Relaxed structures: HfSnO4

Films of HfSnO4 with (001) faces were cut to different thicknesses. Each has the bulk's composition, and bare surfaces. Indices refer to the conventional cell of the ordered crystal (P21/c). On the tetragonal axes of the simpler crystal in which Sn and Hf aren't told apart, (001) is of the type {101}. The in-plane lattice was held at the bulk's, and all atoms relaxed.

The (001) surface of HfSnO4 (P21/c), 5.4 Å film, relaxed in PBE (Quantum ESPRESSO):
12
Lattice="5.8326 0 0 0 4.8371 0 0 0 17.3407" pbc="T T F"
O 2.786 1.431 6.505
O 5.676 1.037 6.576
Hf 4.09 0.25 7.394
Sn 1.214 2.172 7.444
O 2.303 3.84 7.973
O 5.258 3.363 8.105
O 3.892 0.944 9.236
O 1.014 1.422 9.368
Hf 5.059 2.668 9.946
Sn 2.103 4.591 9.896
O 3.474 3.455 10.764
O 0.531 3.85 10.836

The (001) surface of HfSnO4 (P21/c), 8.1 Å film, relaxed in PBE (Quantum ESPRESSO):
18
Lattice="5.8326 0 0 0 4.8371 0 0 0 20.0334" pbc="T T F"
O 5.672 1.034 6.594
O 2.777 1.489 6.554
Hf 4.079 0.202 7.346
Sn 1.174 2.293 7.417
O 5.256 3.347 8.12
O 2.304 3.905 8.099
O 3.923 0.923 9.197
O 1.004 1.474 9.309
Sn 2.212 0 10.017
Hf 5.128 2.419 10.017
O 3.419 3.363 10.724
O 0.5 3.914 10.837
O 2.119 0.932 11.934
O 4.999 1.491 11.913
Sn 3.249 2.544 12.616
Hf 0.344 4.635 12.687
O 4.584 3.803 13.44
O 1.647 3.349 13.479

The (001) surface of HfSnO4 (P21/c), 10.8 Å film, relaxed in PBE (Quantum ESPRESSO):
24
Lattice="5.8326 0 0 0 4.8371 0 0 0 22.7262" pbc="T T F"
O 2.773 1.455 6.539
O 5.672 1.029 6.584
Hf 4.087 0.212 7.363
Sn 1.186 2.248 7.427
O 5.264 3.347 8.097
O 2.324 3.858 8.101
O 3.908 0.913 9.215
O 0.982 1.449 9.318
Hf 5.117 2.512 9.986
Sn 2.189 4.765 10.005
O 3.406 3.324 10.827
O 0.502 3.912 10.867
O 2.123 0.905 11.899
O 5.026 1.494 11.859
Hf 0.411 0.094 12.74
Sn 3.34 2.346 12.721
O 4.547 3.868 13.408
O 1.621 3.332 13.512
O 0.265 0.928 14.63
O 3.205 1.439 14.625
Sn 4.342 4.667 15.299
Hf 1.442 2.63 15.363
O 5.689 3.448 16.142
O 2.755 3.873 16.188
